Tetragonal Ba7ScBi2O2 from first principles

This crystal was derived from Ba7GaBi2O2 (I4/mmm) by replacing Ga by Sc.

We optimised the atoms and lattice with plane-wave r2SCAN in VASP, keeping the symmetry. For comparison we relaxed it with PBEsol (VASP) and the machine-learned potential MACE-MPA-0.

Computing times, on virtual CPUs of a shared Intel Xeon server
Method | k-points | One run
r2SCAN (VASP) | 6×6×6 | 4 min on 16 CPUs
PBEsol (VASP) | 6×6×6 | 2.7 min on 16 CPUs
MACE-MPA-0 | n/a | under 1 s on 1 CPU
One run is the wall time to compute the 12-atom cell from scratch, at fixed geometry with those k-points, plus any analysis of its bands, orbitals and charges, which differs between methods.

The density of states is a broadened average over interpolated bands, and can be 20% or more from the value at the Fermi level itself.

data_Ba7ScBi2O2
_symmetry_space_group_name_H-M 'I4/mmm'
_symmetry_Int_Tables_number 139
_cell_length_a 5.311
_cell_length_b 5.311
_cell_length_c 32.579
_cell_angle_alpha 90
_cell_angle_beta 90
_cell_angle_gamma 90
loop_
_atom_site_label
_atom_site_fract_x
_atom_site_fract_y
_atom_site_fract_z
O1 0 0 0.1215
Sc1 0 0 0.5
Ba1 0 0 0
Ba2 0 0 0.2029
Ba3 0 0.5 0.1093
Bi1 0 0 0.3152

Property | Method and value
Formation energy (eV/atom) | r2SCAN gives −1.316, PBEsol gives −1.180
Volume per atom (Å³) | r2SCAN gives 38.30, PBEsol gives 35.71, MACE-MPA-0 gives 38.49
Bulk modulus (GPa) | MACE-MPA-0 gives 19
Density of states within 0.4 eV of E_F (states/eV per atom) | r2SCAN gives 0.76, PBEsol gives 0.84

It has no band gap in r2SCAN, and the states at the Fermi level are mainly Sc d.

At 0 K, MACE-MPA-0 finds it unstable, with imaginary vibration at the zone centre (down to 31i cm⁻¹).